WCo2Ag (P4/mmm)

WCo2Ag was derived from TaCo2Ag (P4/mmm; itself made from TaCo3 by substitution) by replacing Ta by W.

Method
Structure relaxed by PBEsol in our DFT code. Relaxed separately: the machine-learned potential MACE-MPA-0, r2SCAN (our DFT code) and LDA (VASP).

Computing times, on virtual CPUs of a shared Intel Xeon (Granite Rapids) server
Method | k-points | One run
PBEsol (our DFT code) | 10×10×11 | 41 s on 1 CPU
LDA (VASP) | 10×10×11 | not given
r2SCAN (our DFT code) | 10×10×11 | 66 s on 1 CPU
MACE-MPA-0 | n/a | under 1 s on 1 CPU
One run is the wall time to compute the 4-atom cell from scratch, at fixed geometry with those k-points, plus any analysis of its bands, orbitals and charges, which differs between methods.

A machine-learned potential finds that this structure, once disturbed, distorts and gains at least 35 meV per atom. The density of states is a broadened average over interpolated bands, and can be 20% or more from the value at the Fermi level itself. The properties listed below are for a state with no moment on Co. The Fermi velocity is from interpolated bands, which at times puts it 10 to 20% too low.

Properties
Property | PBEsol | MACE-MPA-0 | r2SCAN | LDA
Formation energy (eV/atom) | 0.433 | 0.470 | 0.653 | 0.378
Volume per atom (Å³) | 12.81 | 13.38 | 12.98 | 12.47
Bulk modulus (GPa) | 252 | 209 | n/a | n/a
Density of states at E_F (states/eV per atom) | 1.32 | n/a | 1.17 | 1.30
Shear modulus (GPa) | 62 | 74 | n/a | n/a
Debye temperature from elasticity (K) | 309 | 340 | n/a | n/a
Highest phonon at Γ (cm⁻¹) | 270 | 235 | 274 | n/a
Mean Fermi velocity (10⁵ m/s) | 2.1 | n/a | 2.1 | 2.2

It has no band gap in PBEsol, and the states at the Fermi level are mainly Co d and W d. Local-orbital PBE in the program CP2K has no result, as it relaxes the crystal to another structure. The force field EAM has no result, as it relaxes the parent to another structure.

Stability
At 0 K, PBEsol finds no imaginary vibration at the zone centre, though r2SCAN finds a vibration that is very soft or unstable. In PBEsol it is unstable against its elements.

Structure
The crystal is tetragonal, P4/mmm (No. 123), with a = 3.958 Å, c = 3.269 Å. Its sites are Co 2e (0, 1/2, 1/2); Ag 1c (1/2, 1/2, 0); W 1a (0, 0, 0).